Computed properties of Zr2NbMo5 (C2/m)

Zr2NbMo5 was built from Ti2NbMo5 (C2/m; itself made from Mo by substitution) by replacing Ti by Zr.

We optimised the atoms and lattice with plane-wave r2SCAN, keeping the symmetry. For comparison we relaxed it with the hybrid HSE06 and PBEsol.

Computing times, on virtual CPUs of a shared AMD EPYC server
Method | k-points | One run
r2SCAN | 8×8×8 | 1.7 min on 1 CPU
PBEsol | 8×8×8 | 62 s on 1 CPU
r2SCAN+SOC | 8×8×8 | 2 min on 8 CPUs
HSE06 | 7×7×7 | 56 s on 8 CPUs
One run is the wall time to compute the 8-atom cell from scratch, at fixed geometry with those k-points, plus any analysis of its bands, orbitals and charges, which differs between methods.

The resistivity is only the part that phonons cause in a perfect, ordered crystal, by the Boltzmann equation with harmonic phonons and no thermal expansion. In tests, half of 74 compounds measured 1.1 to 2 times r2SCAN's value, or 1.2 to 2.1 times PBEsol's, in part from their defects. A quarter measured more, carbides often several times as much, and a few about a third less than was computed. The mean over directions is the inverse of the mean conductivity, and is near a polycrystal's value. HSE06 tends to make a metal's bands too wide and its moments too large, so a GGA is often nearer to measurement.

The crystal is monoclinic, C2/m (No. 12), with a = 6.497 Å, b = 8.999 Å, c = 5.635 Å, β = 123.6°. Its sites are Zr 2b (0, 1/2, 0), 2c (0, 0, 1/2); Nb 2d (0, 1/2, 1/2); Mo 2a (0, 0, 0), 4e (1/4, 1/4, 0), 4f (1/4, 1/4, 1/2).

At 0 K, r2SCAN finds no imaginary vibration in a supercell of 64 atoms. In r2SCAN it is unstable against its elements.

Method | Formation energy (eV/atom) | Volume per atom (Å³) | Resistivity from phonons at 300 K (mean over directions), in μΩ cm | Bulk modulus (GPa)
r2SCAN | 0.053 | 17.15 | 11.48 | n/a
HSE06 | 0.098 | 16.96 | n/a | 205
PBEsol | 0.026 | 16.71 | 10.20 | 205

It has no band gap in r2SCAN, and the states at the Fermi level are mainly Mo d and Zr d. It has none in HSE06 either.